Relaxed structures: WMoAsP

A uniaxial stress strained WMoAsP along [010]. Positive strain is tensile. Indices refer to the conventional cell of the ordered crystal (Pmm2). The atoms and the rest of the lattice relaxed, so that the only stress is the imposed one.

WMoAsP (Pmm2), relaxed in PBE (VASP):
{"group": "Pmm2", "cell": {"a": 3.29, "b": 13.185, "c": 5.711}, "sites": [["As", "2g", 0, 0.1298, 0.3343], ["As", "2h", 0.5, 0.1298, 0.8322], ["Mo", "1c", 0.5, 0, 0.4981], ["Mo", "1d", 0.5, 0.5, 0.4985], ["Mo", "2h", 0.5, 0.2605, 0.4984], ["P", "2g", 0, 0.3797, 0.3342], ["P", "2h", 0.5, 0.3797, 0.8321], ["W", "1a", 0, 0, 0.0021], ["W", "1b", 0, 0.5, 0.0018], ["W", "2g", 0, 0.2607, 0.0019]]}

WMoAsP (Pmm2), +1.5% uniaxial strain along [010], relaxed in PBE (VASP):
{"group": "Pmm2", "cell": {"a": 3.271, "b": 13.382, "c": 5.677}, "sites": [["As", "2g", 0, 0.1302, 0.3343], ["As", "2h", 0.5, 0.1301, 0.8323], ["Mo", "1c", 0.5, 0, 0.4977], ["Mo", "1d", 0.5, 0.5, 0.4985], ["Mo", "2h", 0.5, 0.2614, 0.4983], ["P", "2g", 0, 0.38, 0.3342], ["P", "2h", 0.5, 0.38, 0.8322], ["W", "1a", 0, 0, 0.0024], ["W", "1b", 0, 0.5, 0.0017], ["W", "2g", 0, 0.2614, 0.0019]]}

WMoAsP (Pmm2), +3% uniaxial strain along [010], relaxed in PBE (VASP):
{"group": "Pmm2", "cell": {"a": 3.253, "b": 13.58, "c": 5.644}, "sites": [["As", "2g", 0, 0.1306, 0.3343], ["As", "2h", 0.5, 0.1303, 0.8323], ["Mo", "1c", 0.5, 0, 0.4971], ["Mo", "1d", 0.5, 0.5, 0.4985], ["Mo", "2h", 0.5, 0.2623, 0.4983], ["P", "2g", 0, 0.3803, 0.3341], ["P", "2h", 0.5, 0.3802, 0.8323], ["W", "1a", 0, 0, 0.003], ["W", "1b", 0, 0.5, 0.0016], ["W", "2g", 0, 0.2622, 0.0019]]}

WMoAsP (Pmm2), +4.5% uniaxial strain along [010], relaxed in PBE (VASP):
{"group": "Pmm2", "cell": {"a": 3.233, "b": 13.778, "c": 5.611}, "sites": [["As", "2g", 0, 0.1314, 0.3347], ["As", "2h", 0.5, 0.1304, 0.832], ["Mo", "1c", 0.5, 0, 0.4946], ["Mo", "1d", 0.5, 0.5, 0.4985], ["Mo", "2h", 0.5, 0.2637, 0.4984], ["P", "2g", 0, 0.3807, 0.334], ["P", "2h", 0.5, 0.3805, 0.8324], ["W", "1a", 0, 0, 0.0055], ["W", "1b", 0, 0.5, 0.0014], ["W", "2g", 0, 0.2631, 0.0019]]}

WMoAsP (Pmm2), +4.5% uniaxial strain along [010], other dimensions held, relaxed in PBE (VASP):
{"group": "Pmm2", "cell": {"a": 3.29, "b": 13.778, "c": 5.711}, "sites": [["As", "2g", 0, 0.1309, 0.334], ["As", "2h", 0.5, 0.1304, 0.8327], ["Mo", "1c", 0.5, 0, 0.4957], ["Mo", "1d", 0.5, 0.5, 0.4983], ["Mo", "2h", 0.5, 0.263, 0.498], ["P", "2g", 0, 0.3805, 0.3337], ["P", "2h", 0.5, 0.3804, 0.8327], ["W", "1a", 0, 0, 0.0043], ["W", "1b", 0, 0.5, 0.0017], ["W", "2g", 0, 0.2628, 0.0022]]}
